Computed properties of MgHg3S2Se2 (Fmm2)

This crystal was derived from MgCd3S2Se2 (Fmm2; itself made from CdSe by substitution) by replacing Cd by Hg.

We optimised the atoms and lattice with plane-wave r2SCAN in our DFT code, keeping the symmetry. We then ran the hybrid HSE06 (VASP) on the result.

Computing times, on virtual CPUs of a shared AMD EPYC server
Method | k-points | One run
r2SCAN (our DFT code) | 5×5×5 | 1.8 min on 1 CPU
mTASK (VASP) | 5×5×5 | not given
r2SCAN+D3(BJ) (our DFT code) | 5×5×5 | 46 s on 1 CPU
B3PW91 (VASP) | 3×3×3 | not given
HSE06 (VASP) | 3×3×3 | not given
One run is the wall time to compute the 8-atom cell from scratch, at fixed geometry with those k-points, plus any analysis of its bands, orbitals and charges, which differs between methods.

Spin-orbit coupling is left out of the properties listed below, though the crystal holds Hg. The formation energy's elemental references include the S8 molecule. For the thermal conductivity, force constants were fitted to randomly displaced supercells, with k-meshes of their own, for the phonons' Boltzmann equation with three-phonon, four-phonon and isotope scattering. The crystal is perfect, ordered and at its 0 K volume, and conduction and scattering by electrons are left out. With r2SCAN or PBEsol, half of about 90 measured crystals came within a fifth and nine in ten within a factor of 2, not counting the softest and most anharmonic, for which no value is given. Heat that tunnels between modes is added, by Wigner's formula. Where a gap was too narrow for Born charges, long-range dipole forces are left out, which in tests changed a value by up to about 10%. Where vibrations are sensitive to thermal motion, as here, PBEsol has typically come out a sixth too low. A random alloy can conduct several times less than an ordered one, and tens of times less if its masses differ widely. A learned potential lacks long-range dipole forces, and is typically 10 to 25% from DFT.

Orthorhombic, Fmm2 (No. 42), with a = 8.458 Å, b = 8.483 Å, c = 11.971 Å
Mg 4a (0, 0, 0.2608)
S 8d (0.244, 0, 0.3718)
Se 8c (0, 0.240, 0.1289)
Hg 8b (1/4, 1/4, 0.4936), 4a (0, 0, 0.7507)

At 0 K, r2SCAN finds no imaginary vibration at the zone centre.

Property | r2SCAN | HSE06
Band gap (eV) | 0.49 | 1.00
Formation energy (eV/atom) | −0.558 | n/a
Volume per atom (Å³) | 26.84 | n/a
Mean lattice thermal conductivity at 300 K (W/(m K)) | 0.51 | n/a

In r2SCAN the gap is direct; the valence edge is mainly Se p and S p. PBEsol in our DFT code disagrees on the mean lattice thermal conductivity at 300 K, giving 0.80 W/(m K). Local-orbital LDA in the program CP2K disagrees on the band gap, giving 0.00 eV.